Relaxed structures: FeNi2Ga

Hydrostatic pressure was applied to FeNi2Ga. The atoms and the lattice relaxed at each pressure.

FeNi2Ga (P4/mmm), spin-polarized, relaxed in PBEsol (VASP):
{"group": "P4/mmm", "cell": {"a": 3.572, "c": 3.539}, "sites": [["Fe", "1a", 0, 0, 0], ["Ga", "1c", 0.5, 0.5, 0], ["Ni", "2e", 0, 0.5, 0.5]]}

FeNi2Ga (P4/mmm), spin-polarized, relaxed in rVV10 (our DFT code):
{"group": "P4/mmm", "cell": {"a": 3.645, "c": 3.611}, "sites": [["Fe", "1a", 0, 0, 0], ["Ga", "1c", 0.5, 0.5, 0], ["Ni", "2e", 0, 0.5, 0.5]]}

FeNi2Ga (P4/mmm), spin-polarized, relaxed in r2SCAN (our DFT code) (doubtful):
{"group": "P4/mmm", "cell": {"a": 3.7, "c": 3.407}, "sites": [["Fe", "1a", 0, 0, 0], ["Ga", "1c", 0.5, 0.5, 0], ["Ni", "2e", 0, 0.5, 0.5]]}

FeNi2Ga (P4/mmm), at 2.5 GPa, spin-polarized, relaxed in PBEsol (VASP):
{"group": "P4/mmm", "cell": {"a": 3.556, "c": 3.527}, "sites": [["Fe", "1a", 0, 0, 0], ["Ga", "1c", 0.5, 0.5, 0], ["Ni", "2e", 0, 0.5, 0.5]]}

FeNi2Ga (P4/mmm), at 2.5 GPa, spin-polarized, relaxed in rVV10 (our DFT code):
{"group": "P4/mmm", "cell": {"a": 3.626, "c": 3.597}, "sites": [["Fe", "1a", 0, 0, 0], ["Ga", "1c", 0.5, 0.5, 0], ["Ni", "2e", 0, 0.5, 0.5]]}

FeNi2Ga (P4/mmm), at 2.5 GPa, spin-polarized, relaxed in r2SCAN (our DFT code) (doubtful):
{"group": "P4/mmm", "cell": {"a": 3.682, "c": 3.395}, "sites": [["Fe", "1a", 0, 0, 0], ["Ga", "1c", 0.5, 0.5, 0], ["Ni", "2e", 0, 0.5, 0.5]]}

FeNi2Ga (P4/mmm), at 5 GPa, spin-polarized, relaxed in PBEsol (VASP):
{"group": "P4/mmm", "cell": {"a": 3.541, "c": 3.515}, "sites": [["Fe", "1a", 0, 0, 0], ["Ga", "1c", 0.5, 0.5, 0], ["Ni", "2e", 0, 0.5, 0.5]]}

FeNi2Ga (P4/mmm), at 5 GPa, spin-polarized, relaxed in rVV10 (our DFT code):
{"group": "P4/mmm", "cell": {"a": 3.608, "c": 3.584}, "sites": [["Fe", "1a", 0, 0, 0], ["Ga", "1c", 0.5, 0.5, 0], ["Ni", "2e", 0, 0.5, 0.5]]}

FeNi2Ga (P4/mmm), at 5 GPa, spin-polarized, relaxed in r2SCAN (our DFT code) (doubtful):
{"group": "P4/mmm", "cell": {"a": 3.665, "c": 3.384}, "sites": [["Fe", "1a", 0, 0, 0], ["Ga", "1c", 0.5, 0.5, 0], ["Ni", "2e", 0, 0.5, 0.5]]}

FeNi2Ga (P4/mmm), at 7.5 GPa, spin-polarized, relaxed in PBEsol (VASP):
{"group": "P4/mmm", "cell": {"a": 3.526, "c": 3.505}, "sites": [["Fe", "1a", 0, 0, 0], ["Ga", "1c", 0.5, 0.5, 0], ["Ni", "2e", 0, 0.5, 0.5]]}

FeNi2Ga (P4/mmm), at 7.5 GPa, spin-polarized, relaxed in rVV10 (our DFT code):
{"group": "P4/mmm", "cell": {"a": 3.591, "c": 3.572}, "sites": [["Fe", "1a", 0, 0, 0], ["Ga", "1c", 0.5, 0.5, 0], ["Ni", "2e", 0, 0.5, 0.5]]}

FeNi2Ga (P4/mmm), at 7.5 GPa, spin-polarized, relaxed in r2SCAN (our DFT code) (doubtful):
{"group": "P4/mmm", "cell": {"a": 3.648, "c": 3.374}, "sites": [["Fe", "1a", 0, 0, 0], ["Ga", "1c", 0.5, 0.5, 0], ["Ni", "2e", 0, 0.5, 0.5]]}
